Tetragonal Tb5Mn15B4 from first principles

The starting structure is that of Lu5Rh15B4 (P4/mmm), with Lu replaced by Tb, and Rh replaced by Mn.

Method
VASP relaxed the atoms and the lattice in PBE, with PBE PAW potentials (B, Mn_pv, Tb_3), a 520 eV cutoff, Gaussian smearing of 0.1 eV and 7×7×1 k-points along the computed cell's own vectors. The spins are collinear and spin–orbit coupling is left out, so no moment has an orbital part. An atom's moment is the part within a sphere round it, so the atoms' moments needn't add up to the cell's. In a test, such moments on V to Ni lay typically 0.2 to 0.4 μB from measured ordered moments.

Computing times, on virtual CPUs of a shared server
Method | k-points | Work | Runs | Total CPU time
PBE (VASP) | 7×7×1 | 1 cell of 24 atoms, relaxed | 4 | 3.1 h
A total includes any relaxation, mostly from another method's geometry, and further runs for band edges, spin states, other properties or references, whose cells and meshes can differ.

The 4f electrons of Tb are frozen in the core, as in Tb³⁺, so no computed moment includes theirs. By Hund's rules the free ion has 9 μB, from spin and orbit together, and a crystal's field can lower that. The PBE formation energy is against the pure elements, each relaxed by the same method, and has no fitted corrections. In a test on known compounds, such values lay typically 0.05 eV per atom from measured enthalpies, and over 0.18 in one case of ten.

Structure
The crystal is tetragonal (P4/mmm). Its 24-atom cell in extended XYZ format, in Å:
24
Lattice="4.1338 0 0 0 4.1338 0 0 0 20.4324" pbc="T T T"
B 2.067 2.067 3.932
B 2.067 2.067 8.115
B 2.067 2.067 12.318
B 2.067 2.067 16.5
Mn 2.067 2.067 18.58
Mn 2.067 2.067 1.852
Mn 2.067 2.067 6.032
Mn 2.067 2.067 10.216
Mn 2.067 2.067 14.4
Mn 2.067 0 0
Mn 2.067 0 4.107
Mn 2.067 0 8.192
Mn 2.067 0 12.24
Mn 2.067 0 16.325
Mn 0 2.067 0
Mn 0 2.067 4.107
Mn 0 2.067 8.192
Mn 0 2.067 12.24
Mn 0 2.067 16.325
Tb 0 0 18.388
Tb 0 0 2.044
Tb 0 0 6.154
Tb 0 0 10.216
Tb 0 0 14.278

Spin moments in μB, without the 4f electrons of Tb, in the same order of atoms:
PBE: −0.20 −0.20 −0.20 −0.20 2.91 2.91 2.52 2.57 2.52 3.08 2.49 2.43 2.43 2.49 3.08 2.49 2.43 2.43 2.49 −0.24 −0.24 −0.28 −0.28 −0.28

Results
Net spin moment of the 24-atom cell, without the 4f electrons of Tb: PBE gives 37.70 μB
Formation energy: PBE gives 0.091 eV/atom
Volume: PBE gives 14.55 Å³ per atom

In PBE the state given has parallel spins, and no gap or one of under 0.1 eV. Its spins started with sizes of 4 μB on Mn. The crystal was relaxed from a start with parallel spins. No other order was tried, so the true one is left open. The relaxation kept the symmetry of the atoms and their starting spins. Any distortions of under 0.02 Å were then averaged out.

As the formation energy is positive, the crystal is unstable against its elements in this method.